Relaxed structures: HfTiPd4

The Hf and Ti atoms of HfTiPd4 were arranged in different patterns on the sites that they share. All patterns used one cell of 24 atoms with 8 of these sites, and the atoms and the lattice relaxed.

HfTiPd4 (Cmmm), relaxed in PBEsol (Quantum ESPRESSO):
{"group": "Cmmm", "cell": {"a": 4.681, "b": 8.616, "c": 4.674}, "sites": [["Hf", "2a", 0, 0, 0], ["Pd", "4i", 0, 0.341, 0], ["Pd", "4j", 0, 0.1612, 0.5], ["Ti", "2c", 0, 0.5, 0.5]]}

HfTiPd4 (Pmma), relaxed in r2SCAN (VASP) (doubtful: it relaxed to a cell whose proportions differ from the given one's by over 8%):
{"group": "Pmma", "cell": {"a": 6.672, "b": 8.714, "c": 6.624}, "sites": [["Hf", "2b", 0, 0.5, 0], ["Hf", "2e", 0.25, 0, 0.2493], ["Pd", "4g", 0, 0.1608, 0], ["Pd", "4h", 0, 0.158, 0.5], ["Pd", "4k", 0.25, 0.3402, 0.7413], ["Pd", "4k", 0.25, 0.342, 0.2592], ["Ti", "2d", 0, 0.5, 0.5], ["Ti", "2e", 0.25, 0, 0.7493]]}

HfTiPd4 (P42/mmc), relaxed in r2SCAN (VASP):
{"group": "P4_2/mmc", "cell": {"a": 6.646, "c": 8.714}, "sites": [["Hf", "4l", 0, 0.2498, 0], ["Pd", "8o", 0, 0.2592, 0.3398], ["Pd", "8p", 0.2586, 0.5, 0.1575], ["Ti", "4k", 0.2502, 0.5, 0.5]]}

HfTiPd4 (P4/mmm), relaxed in PBEsol (Quantum ESPRESSO):
{"group": "P4/mmm", "cell": {"a": 3.309, "c": 8.602}, "sites": [["Hf", "1a", 0, 0, 0], ["Pd", "2g", 0, 0, 0.3444], ["Pd", "2h", 0.5, 0.5, 0.165], ["Ti", "1d", 0.5, 0.5, 0.5]]}

HfTiPd4 (P4/mmm), relaxed in r2SCAN (VASP):
{"group": "P4/mmm", "cell": {"a": 3.328, "c": 8.695}, "sites": [["Hf", "1a", 0, 0, 0], ["Pd", "2g", 0, 0, 0.3447], ["Pd", "2h", 0.5, 0.5, 0.164], ["Ti", "1d", 0.5, 0.5, 0.5]]}
